Crystal record: Ta3VC2P2 (P-3m1)

Ta3VC2P2 was built from Ti3VC2P2 (P3m1) by rearranging the Ti and V atoms into a pattern of space group P-3m1, then replacing Ti by Ta.

We optimised the atoms and lattice with plane-wave r2SCAN in our DFT code, keeping the symmetry. For comparison we relaxed it with the hybrid HSE06 (our DFT code) and PBEsol (our DFT code).

Computing times, on virtual CPUs of a shared AMD EPYC server
Method | k-points | One run
r2SCAN (our DFT code) | 11×11×2 | 1.7 min on 1 CPU
r2SCAN (VASP) | 11×11×2 | not given
PBEsol (our DFT code) | 11×11×2 | 43 s on 1 CPU
MS-PBEl (VASP) | 11×11×2 | not given
r2SCAN+SOC (our DFT code) | 11×11×2 | 2 min on 2 CPUs
HSE06 (our DFT code) | 10×10×2 | 75 s on 8 CPUs
HSEsol (our DFT code) | 10×10×2 | 64 s on 8 CPUs
PBEsol+DMFT (w2dynamics) | 12×12×2 | not given
One run is the wall time to compute the 16-atom cell from scratch, at fixed geometry with those k-points, plus any analysis of its bands, orbitals and charges, which differs between methods. DMFT's k-points and times are for primitive cells, which can have fewer atoms, and one run covers its bands and all the iterations of its loop.

The formation energy's elemental references include diamond-cubic C and orthorhombic P. HSE06 tends to make a metal's bands too wide and its moments too large, so a GGA is often nearer to measurement. The density of states is a broadened average over interpolated bands, and can be 20% or more from the value at the Fermi level itself.

{"space_group": "P-3m1 (No. 164)", "abc_angstrom": [3.25, 3.25, 22.561], "angles": [90, 90, 120], "sites": [["C", "2c", 0, 0, 0.2431], ["C", "1a", 0, 0, 0], ["C", "1b", 0, 0, 0.5], ["P", "2d", 0.6667, 0.3333, 0.1285], ["P", "2d", 0.3333, 0.6667, 0.3715], ["Ta", "2d", 0.6667, 0.3333, 0.4486], ["Ta", "2d", 0.3333, 0.6667, 0.0519], ["Ta", "2d", 0.6667, 0.3333, 0.2944], ["V", "2d", 0.3333, 0.6667, 0.1993]]}

Property | r2SCAN | HSE06 | PBEsol
Formation energy (eV/atom) | −0.836 | −0.870 | −0.825
Volume per atom (Å³) | 12.90 | 12.73 | 12.65
Density of states within 0.4 eV of E_F (states/eV per atom) | 0.36 | 0.28 | 0.37
Highest phonon at Γ (cm⁻¹) | n/a | n/a | 665

It has no band gap in r2SCAN, and the states at the Fermi level are mainly Ta d and V d. It has none in HSE06 or HSEsol either. Dynamical mean-field theory (PBEsol+DMFT in w2dynamics; U = 4.9 eV and J = 0.64 eV on V d; a static U of 2 eV on P p) describes the paramagnet at 600 K. Such results depend on U and J, and some true Mott insulators stay metals. The paramagnet is a Fermi liquid. It has a mass enhancement of 1.1 and no large unscreened d moment.

At 0 K, PBEsol finds no imaginary vibration at the zone centre.